Computed properties of Co2Ni4Al9 (R3)

Co2Ni4Al9 was derived from Co2In3 (P-3m1) by replacing In by Al, then replacing 66.7% of the Co by Ni in an ordered pattern.

Method
Structure relaxed by r2SCAN in the program VASP. Also run on that structure: the hybrid HSE06 (VASP). Relaxed separately: the machine-learned potential PET-OMat-S and BEEF-vdW (VASP).

Computing times, on virtual CPUs of a shared Intel Xeon server
Method | k-points | One run
r2SCAN (VASP) | 6×6×6 | not given
r2SCAN (GPAW) | 6×6×6 | 15 min on 8 CPUs
BEEF-vdW (VASP) | 6×6×6 | not given
TPSS (VASP) | 6×6×6 | not given
HSE06 (VASP) | 6×6×6 | not given
PET-OMat-S | n/a | under 1 s on 1 CPU
One run is the wall time to compute the 15-atom cell from scratch, at fixed geometry with those k-points, plus any analysis of its bands, orbitals and charges, which differs between methods. HSE06 (VASP) takes its exact exchange from every second k-point along each axis.

The properties listed below are for a state with no moment on Co or Ni. HSE06 tends to make a metal's bands too wide and its moments too large, so a GGA is often nearer to measurement. BEEF-vdW is a GGA with nonlocal correlation for dispersion forces, fitted with surface chemistry in mind. The density of states is a broadened average over interpolated bands, and can be 20% or more from the value at the Fermi level itself.

Properties
Method | Formation energy (eV/atom) | Volume per atom (Å³) | Bulk modulus (GPa) | Density of states within 0.4 eV of E_F (states/eV per atom)
r2SCAN | −0.568 | 13.43 | n/a | 0.43
HSE06 | n/a | n/a | n/a | 0.30
PET-OMat-S | −0.562 | 13.76 | 133 | n/a
BEEF-vdW | −0.544 | 13.89 | n/a | 0.46

It has no band gap in r2SCAN, and the states at the Fermi level are mainly Co d and Ni d. It has none in HSE06 either.

Stability
At 0 K, PET-OMat-S finds no imaginary vibration at the zone centre. Its r2SCAN energy of mixing from Co2Al3 and Ni2Al3 in the P-3m1 structure is −6 meV/atom.

Structure
data_Co2Ni4Al9
_symmetry_space_group_name_H-M 'R3'
_symmetry_Int_Tables_number 146
_cell_length_a 6.91
_cell_length_b 6.91
_cell_length_c 14.614
_cell_angle_alpha 90
_cell_angle_beta 90
_cell_angle_gamma 120
loop_
_atom_site_label
_atom_site_fract_x
_atom_site_fract_y
_atom_site_fract_z
Ni1 0.3312 0.332 0.2841
Ni2 0 0 0.3818
Co1 0 0 0.7152
Co2 0 0 0.0474
Al1 0.3331 0.0017 0.0027
Al2 0.333 0.3283 0.1166
Al3 0 0 0.5497
Al4 0 0 0.8818
Al5 0 0 0.2141